Relaxed structures: WMoS2Te2

In WMoS2Te2, every Mo atom was replaced by Ti, Hf or Re. Each began in the structure of WMoS2Te2, and the atoms and the lattice relaxed within its symmetry.

WHfS2Te2 (P-6m2), relaxed in PBE+D3(BJ) (VASP):
{"group": "P-6m2", "cell": {"a": 3.499, "c": 12.771}, "sites": [["Hf", "1e", "2/3", "1/3", 0], ["S", "2h", "1/3", "2/3", 0.1224], ["Te", "2i", "2/3", "1/3", 0.3566], ["W", "1d", "1/3", "2/3", 0.5]]}

WHfS2Te2 (P-6m2), held on the lattice of WMoS2Te2, relaxed in PBE+D3(BJ) (VASP):
{"group": "P-6m2", "cell": {"a": 3.316, "c": 12.876}, "sites": [["Hf", "1e", "2/3", "1/3", 0], ["S", "2h", "1/3", "2/3", 0.1254], ["Te", "2i", "2/3", "1/3", 0.351], ["W", "1d", "1/3", "2/3", 0.5]]}
